Relaxed structures: SnGe6C

A uniaxial stress strained SnGe6C along [0001]. Positive strain is tensile. Indices refer to the conventional cell of the ordered crystal (P3m1). The atoms and the rest of the lattice relaxed, so that the only stress is the imposed one.

SnGe6C (P3m1), relaxed in LDA (CP2K):
{"group": "P3m1", "cell": {"a": 3.83, "c": 12.647}, "sites": [["C", "1a", 0, 0, 0.9197], ["Ge", "1a", 0, 0, 0.0753], ["Ge", "1a", 0, 0, 0.4031], ["Ge", "1a", 0, 0, 0.5935], ["Ge", "1b", "1/3", "2/3", 0.1442], ["Ge", "1b", "1/3", "2/3", 0.3354], ["Ge", "1c", "2/3", "1/3", 0.6612], ["Sn", "1c", "2/3", "1/3", 0.8676]]}

SnGe6C (P3m1), +1% uniaxial strain along [0001], relaxed in r2SCAN (VASP):
{"group": "P3m1", "cell": {"a": 3.891, "c": 12.979}, "sites": [["C", "1a", 0, 0, 0.9204], ["Ge", "1a", 0, 0, 0.0751], ["Ge", "1a", 0, 0, 0.4031], ["Ge", "1a", 0, 0, 0.5928], ["Ge", "1b", "1/3", "2/3", 0.1445], ["Ge", "1b", "1/3", "2/3", 0.335], ["Ge", "1c", "2/3", "1/3", 0.661], ["Sn", "1c", "2/3", "1/3", 0.8682]]}

SnGe6C (P3m1), +1% uniaxial strain along [0001], relaxed in PBEsol (GPAW):
{"group": "P3m1", "cell": {"a": 3.888, "c": 12.996}, "sites": [["C", "1a", 0, 0, 0.9191], ["Ge", "1a", 0, 0, 0.0738], ["Ge", "1a", 0, 0, 0.4037], ["Ge", "1a", 0, 0, 0.5933], ["Ge", "1b", "1/3", "2/3", 0.1442], ["Ge", "1b", "1/3", "2/3", 0.3345], ["Ge", "1c", "2/3", "1/3", 0.6625], ["Sn", "1c", "2/3", "1/3", 0.8689]]}

SnGe6C (P3m1), +1% uniaxial strain along [0001], relaxed in LDA (CP2K):
{"group": "P3m1", "cell": {"a": 3.825, "c": 12.773}, "sites": [["C", "1a", 0, 0, 0.9202], ["Ge", "1a", 0, 0, 0.0749], ["Ge", "1a", 0, 0, 0.4033], ["Ge", "1a", 0, 0, 0.5932], ["Ge", "1b", "1/3", "2/3", 0.1443], ["Ge", "1b", "1/3", "2/3", 0.3349], ["Ge", "1c", "2/3", "1/3", 0.6615], ["Sn", "1c", "2/3", "1/3", 0.8676]]}

SnGe6C (P3m1), +2% uniaxial strain along [0001], relaxed in r2SCAN (VASP):
{"group": "P3m1", "cell": {"a": 3.886, "c": 13.108}, "sites": [["C", "1a", 0, 0, 0.9209], ["Ge", "1a", 0, 0, 0.0746], ["Ge", "1a", 0, 0, 0.4032], ["Ge", "1a", 0, 0, 0.5925], ["Ge", "1b", "1/3", "2/3", 0.1446], ["Ge", "1b", "1/3", "2/3", 0.3345], ["Ge", "1c", "2/3", "1/3", 0.6614], ["Sn", "1c", "2/3", "1/3", 0.8683]]}

SnGe6C (P3m1), +2% uniaxial strain along [0001], relaxed in PBEsol (GPAW):
{"group": "P3m1", "cell": {"a": 3.882, "c": 13.125}, "sites": [["C", "1a", 0, 0, 0.9197], ["Ge", "1a", 0, 0, 0.0733], ["Ge", "1a", 0, 0, 0.4039], ["Ge", "1a", 0, 0, 0.593], ["Ge", "1b", "1/3", "2/3", 0.1444], ["Ge", "1b", "1/3", "2/3", 0.334], ["Ge", "1c", "2/3", "1/3", 0.6628], ["Sn", "1c", "2/3", "1/3", 0.8689]]}

SnGe6C (P3m1), +2% uniaxial strain along [0001], relaxed in LDA (CP2K):
{"group": "P3m1", "cell": {"a": 3.82, "c": 12.9}, "sites": [["C", "1a", 0, 0, 0.9208], ["Ge", "1a", 0, 0, 0.0745], ["Ge", "1a", 0, 0, 0.4035], ["Ge", "1a", 0, 0, 0.5928], ["Ge", "1b", "1/3", "2/3", 0.1444], ["Ge", "1b", "1/3", "2/3", 0.3345], ["Ge", "1c", "2/3", "1/3", 0.6618], ["Sn", "1c", "2/3", "1/3", 0.8677]]}

SnGe6C (P3m1), +3% uniaxial strain along [0001], relaxed in r2SCAN (VASP):
{"group": "P3m1", "cell": {"a": 3.882, "c": 13.236}, "sites": [["C", "1a", 0, 0, 0.9215], ["Ge", "1a", 0, 0, 0.0743], ["Ge", "1a", 0, 0, 0.4033], ["Ge", "1a", 0, 0, 0.5922], ["Ge", "1b", "1/3", "2/3", 0.1446], ["Ge", "1b", "1/3", "2/3", 0.334], ["Ge", "1c", "2/3", "1/3", 0.6616], ["Sn", "1c", "2/3", "1/3", 0.8684]]}

SnGe6C (P3m1), +3% uniaxial strain along [0001], relaxed in PBEsol (GPAW):
{"group": "P3m1", "cell": {"a": 3.876, "c": 13.254}, "sites": [["C", "1a", 0, 0, 0.9203], ["Ge", "1a", 0, 0, 0.0729], ["Ge", "1a", 0, 0, 0.4041], ["Ge", "1a", 0, 0, 0.5926], ["Ge", "1b", "1/3", "2/3", 0.1445], ["Ge", "1b", "1/3", "2/3", 0.3336], ["Ge", "1c", "2/3", "1/3", 0.6631], ["Sn", "1c", "2/3", "1/3", 0.8689]]}

SnGe6C (P3m1), +3% uniaxial strain along [0001], relaxed in LDA (CP2K):
{"group": "P3m1", "cell": {"a": 3.815, "c": 13.026}, "sites": [["C", "1a", 0, 0, 0.9213], ["Ge", "1a", 0, 0, 0.0741], ["Ge", "1a", 0, 0, 0.4036], ["Ge", "1a", 0, 0, 0.5926], ["Ge", "1b", "1/3", "2/3", 0.1445], ["Ge", "1b", "1/3", "2/3", 0.3341], ["Ge", "1c", "2/3", "1/3", 0.6621], ["Sn", "1c", "2/3", "1/3", 0.8678]]}

SnGe6C (P3m1), +3% uniaxial strain along [0001], other dimensions held, relaxed in r2SCAN (VASP):
{"group": "P3m1", "cell": {"a": 3.896, "c": 13.236}, "sites": [["C", "1a", 0, 0, 0.9215], ["Ge", "1a", 0, 0, 0.0744], ["Ge", "1a", 0, 0, 0.4032], ["Ge", "1a", 0, 0, 0.5923], ["Ge", "1b", "1/3", "2/3", 0.1445], ["Ge", "1b", "1/3", "2/3", 0.3342], ["Ge", "1c", "2/3", "1/3", 0.6614], ["Sn", "1c", "2/3", "1/3", 0.8685]]}

SnGe6C (P3m1), +3% uniaxial strain along [0001], other dimensions held, relaxed in PBEsol (GPAW):
{"group": "P3m1", "cell": {"a": 3.894, "c": 13.254}, "sites": [["C", "1a", 0, 0, 0.9203], ["Ge", "1a", 0, 0, 0.0731], ["Ge", "1a", 0, 0, 0.4039], ["Ge", "1a", 0, 0, 0.5927], ["Ge", "1b", "1/3", "2/3", 0.1443], ["Ge", "1b", "1/3", "2/3", 0.3338], ["Ge", "1c", "2/3", "1/3", 0.6628], ["Sn", "1c", "2/3", "1/3", 0.8691]]}

SnGe6C (P3m1), +3% uniaxial strain along [0001], other dimensions held, relaxed in LDA (CP2K):
{"group": "P3m1", "cell": {"a": 3.831, "c": 13.026}, "sites": [["C", "1a", 0, 0, 0.9213], ["Ge", "1a", 0, 0, 0.0742], ["Ge", "1a", 0, 0, 0.4034], ["Ge", "1a", 0, 0, 0.5927], ["Ge", "1b", "1/3", "2/3", 0.1443], ["Ge", "1b", "1/3", "2/3", 0.3342], ["Ge", "1c", "2/3", "1/3", 0.6619], ["Sn", "1c", "2/3", "1/3", 0.8679]]}
